Computed properties of BaMg2Pd (Cmcm)

The starting structure is a calculated one from the Open Quantum Materials Database.

The geometry is from r2SCAN (VASP, 520 eV cutoff) under symmetry constraints. Single-point runs followed with the hybrid HSE06 (VASP). Values from PBEsol (VASP) and the machine-learned potential PET-OMat-S follow a separate relaxation.

Computing times, on virtual CPUs of a shared AMD EPYC server
Method | k-points | One run
r2SCAN (VASP) | 9×9×5 | not given
r2SCAN (GPAW) | 9×9×5 | 13 min on 8 CPUs
PBEsol (VASP) | 9×9×5 | not given
HSE06 (VASP) | 8×8×4 | not given
PET-OMat-S | n/a | under 1 s on 1 CPU
One run is the wall time to compute the 8-atom cell from scratch, at fixed geometry with those k-points, plus any analysis of its bands, orbitals and charges, which differs between methods. HSE06 (VASP) takes its exact exchange from every second k-point along each axis.

HSE06 tends to make a metal's bands too wide and its moments too large, so a GGA is often nearer to measurement. The density of states is a broadened average over interpolated bands, and can be 20% or more from the value at the Fermi level itself. A review of the runs doubts the density of states from r2SCAN (VASP), PBEsol (VASP) and HSE06 (VASP), as the k-mesh, or the interpolation on it, may be too coarse.

The crystal is orthorhombic (Cmcm). Its primitive cell in extended XYZ format, in Å:
8
Lattice="2.2479 -5.9354 0 2.2479 5.9354 0 0 0 8.1896" pbc="T T T"
Mg 2.248 -2.082 0.507
Mg 2.248 2.082 7.682
Mg 2.248 2.082 4.602
Mg 2.248 -2.082 3.588
Pd 2.248 3.299 2.047
Pd 2.248 -3.299 6.142
Ba 2.248 -5.35 2.047
Ba 2.248 5.35 6.142

Property | Method and value
Formation energy (eV/atom) | r2SCAN gives −0.436, PBEsol gives −0.422, PET-OMat-S gives −0.439
Volume per atom (Å³) | r2SCAN gives 27.32, PBEsol gives 26.10, PET-OMat-S gives 27.78
Bulk modulus (GPa) | PET-OMat-S gives 33
Density of states at E_F (states/eV per atom) | r2SCAN gives 0.59, HSE06 gives 0.48, PBEsol gives 0.61

It has no band gap in r2SCAN. It has none in HSE06 either.

At 0 K, PET-OMat-S finds no imaginary vibration in a supercell of 64 atoms.